Orthorhombic Mn3Ir2PdNi6 from first principles

This crystal was modelled from Fe3Co2PdNi6 (Pmm2; itself made from Ni3Fe by substitution) by replacing Co by Ir, then replacing Fe by Mn.

How was it computed?
PBEsol: plane-wave DFT (our DFT code), gave the structure
HSE06: hybrid DFT (our DFT code), relaxed for itself
PET-OMat-S: machine-learned potential, relaxed for itself

Computing times, on virtual CPUs of a shared AMD EPYC server
Method | k-points | One run
PBEsol (our DFT code) | 9×9×3 | 3.3 min on 1 CPU
r2SCAN (VASP) | 9×9×3 | not given
HSEsol (our DFT code) | 9×9×3 | 4.2 min on 16 CPUs
HSE06 (our DFT code) | 9×9×3 | 5 min on 16 CPUs
PET-OMat-S | n/a | under 1 s on 1 CPU
One run is the wall time to compute the 12-atom cell from scratch, at fixed geometry with those k-points, plus any analysis of its bands, orbitals and charges, which differs between methods.

The formation energy's elemental references include antiferromagnetic fcc Mn. HSE06 tends to make a metal's bands too wide and its moments too large, so a GGA is often nearer to measurement. Bulk Mn3Ir2PdNi6 was computed with parallel spins. At its relaxed geometry under PBEsol, the lower of two antiparallel starts ends within 15 meV per magnetic atom, so the true order is left open.

Where are the atoms?
The crystal is orthorhombic (Pmm2). Its primitive cell in POSCAR format:
Mn3Ir2PdNi6
1.0
-3.5921 0 0
0 -3.6365 0
0 0 10.8478
Mn Ir Ni Pd
3 2 6 1
Direct
0 0 0.0054
0 0 0.6667
0 0 0.3279
0.5 0 0.8312
0.5 0.5 0.0055
0 0.5 0.8334
0 0.5 0.4975
0.5 0.5 0.6652
0 0.5 0.1701
0.5 0 0.1707
0.5 0.5 0.3291
0.5 0 0.4972

What is known of its stability?
At 0 K, PET-OMat-S finds no imaginary vibration in a supercell of 48 atoms.

What does the calculation predict?
Property | PBEsol | HSE06 | PET-OMat-S
Formation energy (eV/atom) | −0.092 | n/a | −0.132
Spin moment per atom (μB) | 0.96 | 1.44 | n/a
Volume per atom (Å³) | 11.81 | n/a | 12.32
Bulk modulus (GPa) | n/a | n/a | 173

It has no band gap in PBEsol. It has none in HSEsol or HSE06 either.